Tetragonal ZrTiTa2Nb4Ge4 from first principles

ZrTiTa2Nb4Ge4 was derived from TiTaV2Ge2 (P4mm) by replacing V by Nb, then replacing 50% of the Ti by Zr in an ordered pattern.

Method
We optimised the atoms and lattice with plane-wave r2SCAN in our DFT code, keeping the symmetry. For comparison we relaxed it with the hybrid HSE06 (our DFT code), PBEsol (our DFT code) and the machine-learned potential PET-OMAD-S.

Computing times, on virtual CPUs of a shared Intel Xeon server
Method | k-points | One run
r2SCAN (our DFT code) | 6×6×6 | 3.9 min on 1 CPU
PBEsol (our DFT code) | 6×6×6 | 2.5 min on 1 CPU
r2SCAN+rVV10 (our DFT code) | 6×6×6 | 2.3 min on 1 CPU
r2SCAN-L (VASP) | 6×6×6 | not given
HSE06 (our DFT code) | 6×6×6 | 2.2 min on 16 CPUs
PET-OMAD-S | n/a | under 1 s on 1 CPU
One run is the wall time to compute the 12-atom cell from scratch, at fixed geometry with those k-points, plus any analysis of its bands, orbitals and charges, which differs between methods.

HSE06 tends to make a metal's bands too wide and its moments too large, so a GGA is often nearer to measurement. The density of states is a broadened average over interpolated bands, and can be 20% or more from the value at the Fermi level itself.

Structure
{"space_group": "I4mm (No. 107)", "abc_angstrom": [5.331, 5.331, 14.699], "angles": [90, 90, 90], "sites": [["Zr", "2a", 0, 0, 0.0009], ["Ti", "2a", 0, 0, 0.4989], ["Nb", "8c", 0.2503, 0.2503, 0.3169], ["Ge", "2a", 0, 0, 0.1829], ["Ge", "2a", 0, 0, 0.6785], ["Ge", "4b", 0, 0.5, 0.4545], ["Ta", "4b", 0, 0.5, 0.1368]]}

Properties
Property | r2SCAN | HSE06 | PBEsol | PET-OMAD-S
Formation energy (eV/atom) | −0.496 | −0.557 | −0.492 | −0.481
Volume per atom (Å³) | 17.41 | 17.25 | 17.04 | 17.02
Density of states within 0.4 eV of E_F (states/eV per atom) | 0.43 | 0.32 | 0.48 | n/a

It has no band gap in r2SCAN, and the states at the Fermi level are mainly Ta d, Nb d and Ti d. It has none in HSE06 either.

Stability
At 0 K, r2SCAN finds no imaginary vibration at the zone centre, though PBEsol finds almost no stiffness against one strain. Its r2SCAN energy of mixing from TiTaNb2Ge2 and ZrTaNb2Ge2 in the P4mm structure is +6 meV/atom.